LaCuHgAu (Amm2)

LaCuHgAu was built from LaAu3 (P63/mmc) by replacing 33.3% of the Au by Cu in an ordered pattern, then making a 1 + 1 superlattice of Au and Hg (001) planes ({0001} on the underlying hexagonal axes).

We optimised the atoms and lattice with plane-wave r2SCAN in our DFT code, keeping the symmetry. For comparison we relaxed it with PBEsol (our DFT code), the machine-learned potential PET-MAD-S 1.6 and the hybrid HISS (our DFT code).

Computing times, on virtual CPUs of a shared AMD EPYC server
Method | k-points | One run
r2SCAN (our DFT code) | 9×7×7 | 2.4 min on 1 CPU
r2SCAN (VASP) | 9×7×7 | not given
PBEsol (our DFT code) | 9×7×7 | 79 s on 1 CPU
r2SCAN+SOC (our DFT code) | 9×7×7 | 2.2 min on 4 CPUs
HSE06 (our DFT code) | 9×7×7 | 60 s on 16 CPUs
HISS (our DFT code) | 9×7×7 | 67 s on 16 CPUs
PET-MAD-S 1.6 | n/a | under 1 s on 1 CPU
One run is the wall time to compute the 8-atom cell from scratch, at fixed geometry with those k-points, plus any analysis of its bands, orbitals and charges, which differs between methods.

HISS tends to make a metal's bands too wide and its moments too large, so a GGA is often nearer to measurement. HISS is a doubly range-separated hybrid on PBE, with exact exchange only at middle range. The density of states is a broadened average over interpolated bands, and can be 20% or more from the value at the Fermi level itself.

The crystal is orthorhombic (Amm2). Its primitive cell in fractional coordinates:
a, b, c = 4.533, 6.816, 6.816 Å; α, β, γ = 120.46°, 90°, 90°
La 0.25 0.6705 0.3295
La 0.75 0.3152 0.6848
Hg 0.25 0.1475 0.3005
Hg 0.25 0.6995 0.8525
Au 0.75 0.8666 0.7053
Au 0.75 0.2947 0.1334
Cu 0.75 0.8786 0.1214
Cu 0.25 0.1275 0.8725

At 0 K, PET-MAD-S 1.6 finds no imaginary vibration in a supercell of 64 atoms.

Property | Method and value
Formation energy (eV/atom) | r2SCAN gives −0.433, PBEsol gives −0.391, PET-MAD-S 1.6 gives −0.399
Volume per atom (Å³) | r2SCAN gives 22.69, PBEsol gives 21.70, PET-MAD-S 1.6 gives 22.44, HISS gives 23.01
Bulk modulus (GPa) | PET-MAD-S 1.6 gives 73
Density of states within 0.4 eV of E_F (states/eV per atom) | r2SCAN gives 0.53, PBEsol gives 0.55, HISS gives 0.48

It has no band gap in r2SCAN. It has none in HSE06 or HISS either.